Relaxed structures: NbRu2Al

Films of NbRu2Al with (110) faces were cut to different thicknesses. Each has the bulk's composition, and bare surfaces. The in-plane lattice was held at the bulk's, and all atoms relaxed.

The (110) surface of NbRu2Al (Fm-3m), 4.3 Å film, relaxed in PBEsol (VASP):
8
Lattice="4.3299 0 0 0 6.1234 0 0 0 15.165" pbc="T T F"
Al 2.165 3.062 6.44
Nb 2.165 0 6.566
Ru 0 1.593 6.601
Ru 0 4.53 6.601
Ru 2.165 1.469 8.564
Nb 0 3.062 8.599
Ru 2.165 4.655 8.564
Al 0 0 8.725

The (110) surface of NbRu2Al (Fm-3m), 6.5 Å film, relaxed in PBEsol (VASP):
12
Lattice="4.3299 0 0 0 6.1234 0 0 0 17.33" pbc="T T F"
Al 2.165 3.062 6.387
Nb 2.165 0 6.528
Ru 0 1.561 6.615
Ru 0 4.563 6.615
Al 0 0 8.665
Ru 2.165 1.507 8.665
Nb 0 3.062 8.665
Ru 2.165 4.616 8.665
Ru 0 1.561 10.715
Ru 0 4.563 10.715
Nb 2.165 0 10.802
Al 2.165 3.062 10.943

The (110) surface of NbRu2Al (Fm-3m), 8.7 Å film, relaxed in PBEsol (VASP):
16
Lattice="4.3299 0 0 0 6.1234 0 0 0 19.4951" pbc="T T F"
Al 2.165 3.062 6.397
Nb 2.165 0 6.51
Ru 0 1.566 6.625
Ru 0 4.557 6.625
Ru 2.165 1.515 8.646
Ru 2.165 4.608 8.646
Al 0 0 8.664
Nb 0 3.062 8.652
Nb 2.165 0 10.843
Ru 0 1.546 10.849
Al 2.165 3.062 10.831
Ru 0 4.577 10.849
Ru 2.165 1.496 12.87
Ru 2.165 4.628 12.87
Nb 0 3.062 12.985
Al 0 0 13.098
